Relaxed structures: Ti3Ni3GeSi2

Films of Ti3Ni3GeSi2 with (10-10) faces were cut to different thicknesses. Each has the bulk's composition, and bare surfaces. Indices refer to the conventional cell of the ordered crystal (P-62m). The in-plane lattice was held at the bulk's, and all atoms relaxed.

Ti3Ni3GeSi2 (P-62m), relaxed in r2SCAN:
{"group": "P-62m", "cell": {"a": 6.092, "c": 3.705}, "sites": [["Ge", "1a", 0, 0, 0], ["Ni", "3g", 0, 0.2551, 0.5], ["Si", "2d", "1/3", "2/3", 0.5], ["Ti", "3f", 0, 0.5704, 0]]}

The (10-10) surface of Ti3Ni3GeSi2 (P-62m), 5.3 Å film, relaxed in r2SCAN:
9
Lattice="6.0934 0 0 0 3.7042 0 0 0 17.5033" pbc="T T F"
Ti 1.7 0 6.625
Si 6.076 1.852 6.915
Ni 3.853 1.852 7.504
Ge 3.055 0 8.752
Ti 5.69 0 8.752
Ni 1.51 1.852 8.752
Ni 3.853 1.852 10
Si 6.076 1.852 10.589
Ti 1.7 0 10.878

The (10-10) surface of Ti3Ni3GeSi2 (P-62m), 5.3 Å film, relaxed in PBEsol:
9
Lattice="6.0693 0 0 0 3.6826 0 0 0 17.5033" pbc="T T F"
Ti 1.704 0 6.639
Si 6.05 1.841 6.92
Ni 3.828 1.841 7.496
Ge 3.052 0 8.752
Ti 5.664 0 8.752
Ni 1.501 1.841 8.752
Ni 3.828 1.841 10.007
Si 6.05 1.841 10.583
Ti 1.704 0 10.864

The (10-10) surface of Ti3Ni3GeSi2 (P-62m), 10.5 Å film, relaxed in r2SCAN:
18
Lattice="6.0934 0 0 0 3.7042 0 0 0 22.7595" pbc="T T F"
Ti 1.747 0 6.661
Si 0.023 1.852 6.797
Ni 3.959 1.852 7.668
Ti 5.653 0 8.545
Ni 1.521 1.852 8.68
Ge 3.033 0 8.855
Ni 3.767 1.852 10.197
Si 6.058 1.852 10.391
Ti 1.658 0 11.08
Ti 4.705 0 11.679
Si 3.011 1.852 12.368
Ni 0.72 1.852 12.562
Ge 6.08 0 13.904
Ni 4.567 1.852 14.08
Ti 2.607 0 14.215
Ni 0.913 1.852 15.091
Si 3.069 1.852 15.962
Ti 4.794 0 16.099

The (10-10) surface of Ti3Ni3GeSi2 (P-62m), 10.5 Å film, relaxed in PBEsol:
18
Lattice="6.0693 0 0 0 3.6826 0 0 0 22.7595" pbc="T T F"
Ti 1.766 0 6.684
Si 0.027 1.841 6.814
Ni 3.926 1.841 7.662
Ti 5.627 0 8.563
Ni 1.516 1.841 8.691
Ge 3.024 0 8.877
Ni 3.744 1.841 10.195
Si 6.03 1.841 10.395
Ti 1.652 0 11.078
Ti 4.686 0 11.681
Si 2.996 1.841 12.365
Ni 0.71 1.841 12.564
Ge 6.059 0 13.882
Ni 4.55 1.841 14.068
Ti 2.592 0 14.197
Ni 0.891 1.841 15.097
Si 3.062 1.841 15.945
Ti 4.8 0 16.075

The (10-10) surface of Ti3Ni3GeSi2 (P-62m), 15.8 Å film, relaxed in r2SCAN:
27
Lattice="6.0934 0 0 0 3.7042 0 0 0 28.0156" pbc="T T F"
Ti 1.746 0 6.625
Si 0.034 1.852 6.799
Ni 3.973 1.852 7.634
Ti 5.675 0 8.555
Ni 1.531 1.852 8.68
Ge 3.047 0 8.8
Ni 3.795 1.852 10.148
Si 6.075 1.852 10.42
Ti 1.691 0 11.018
Ti 4.758 0 11.702
Si 3.017 1.852 12.279
Ni 0.733 1.852 12.632
Ti 2.578 0 14.008
Ge 6.056 0 14.008
Ni 4.522 1.852 14.008
Ni 0.733 1.852 15.383
Si 3.017 1.852 15.737
Ti 4.758 0 16.313
Ti 1.691 0 16.998
Si 6.075 1.852 17.596
Ni 3.795 1.852 17.868
Ge 3.047 0 19.216
Ni 1.531 1.852 19.335
Ti 5.675 0 19.46
Ni 3.973 1.852 20.382
Si 0.034 1.852 21.216
Ti 1.746 0 21.391

The (10-10) surface of Ti3Ni3GeSi2 (P-62m), 15.8 Å film, relaxed in PBEsol:
27
Lattice="6.0693 0 0 0 3.6826 0 0 0 28.0156" pbc="T T F"
Ti 1.763 0 6.656
Si 0.037 1.841 6.827
Ni 3.938 1.841 7.637
Ti 5.649 0 8.587
Ni 1.525 1.841 8.7
Ge 3.037 0 8.831
Ni 3.777 1.841 10.152
Si 6.051 1.841 10.436
Ti 1.688 0 11.026
Ti 4.742 0 11.721
Si 3.004 1.841 12.284
Ni 0.724 1.841 12.646
Ti 2.559 0 14.008
Ge 6.032 0 14.008
Ni 4.508 1.841 14.008
Ni 0.724 1.841 15.37
Si 3.004 1.841 15.731
Ti 4.742 0 16.295
Ti 1.688 0 16.989
Si 6.051 1.841 17.58
Ni 3.777 1.841 17.863
Ge 3.037 0 19.185
Ni 1.525 1.841 19.315
Ti 5.649 0 19.429
Ni 3.938 1.841 20.379
Si 0.037 1.841 21.188
Ti 1.763 0 21.36

The (10-10) surface of Ti3Ni3GeSi2 (P-62m), 21.0 Å film, relaxed in r2SCAN:
36
Lattice="6.0934 0 0 0 3.7042 0 0 0 33.2718" pbc="T T F"
Ti 1.754 0 6.618
Si 0.041 1.852 6.787
Ni 3.979 1.852 7.626
Ti 5.68 0 8.542
Ni 1.537 1.852 8.668
Ge 3.054 0 8.795
Ni 3.8 1.852 10.141
Si 6.082 1.852 10.406
Ti 1.693 0 11.014
Ti 4.75 0 11.678
Si 3.023 1.852 12.275
Ni 0.742 1.852 12.616
Ti 2.589 0 14.015
Ge 6.069 0 13.963
Ni 4.525 1.852 14.003
Ni 0.756 1.852 15.338
Si 3.029 1.852 15.763
Ti 4.783 0 16.246
Ti 1.736 0 17.026
Si 6.076 1.852 17.508
Ni 3.802 1.852 17.934
Ge 3.022 0 19.308
Ti 5.636 0 19.256
Ni 1.479 1.852 19.269
Ni 3.789 1.852 20.655
Si 6.07 1.852 20.997
Ti 1.704 0 21.594
Ti 4.739 0 22.258
Si 3.035 1.852 22.866
Ni 0.754 1.852 23.131
Ge 0.007 0 24.476
Ni 4.584 1.852 24.604
Ti 2.633 0 24.73
Ni 0.933 1.852 25.646
Si 3.087 1.852 26.485
Ti 4.801 0 26.653

The (10-10) surface of Ti3Ni3GeSi2 (P-62m), 21.0 Å film, relaxed in PBEsol:
36
Lattice="6.0693 0 0 0 3.6826 0 0 0 33.2718" pbc="T T F"
Ti 1.773 0 6.661
Si 0.045 1.841 6.825
Ni 3.945 1.841 7.639
Ti 5.656 0 8.584
Ni 1.532 1.841 8.699
Ge 3.045 0 8.838
Ni 3.783 1.841 10.157
Si 6.058 1.841 10.432
Ti 1.689 0 11.033
Ti 4.735 0 11.706
Si 3.01 1.841 12.292
Ni 0.733 1.841 12.64
Ti 2.571 0 14.025
Ge 6.044 0 13.976
Ni 4.513 1.841 14.014
Ni 0.748 1.841 15.336
Si 3.015 1.841 15.767
Ti 4.764 0 16.242
Ti 1.73 0 17.029
Si 6.05 1.841 17.505
Ni 3.782 1.841 17.935
Ti 5.605 0 19.246
Ge 3.009 0 19.296
Ni 1.478 1.841 19.258
Ni 3.768 1.841 20.632
Si 6.044 1.841 20.98
Ti 1.7 0 21.566
Ti 4.724 0 22.238
Si 3.023 1.841 22.839
Ni 0.748 1.841 23.115
Ge 0.01 0 24.434
Ni 4.567 1.841 24.572
Ti 2.621 0 24.688
Ni 0.911 1.841 25.632
Si 3.079 1.841 26.447
Ti 4.808 0 26.611
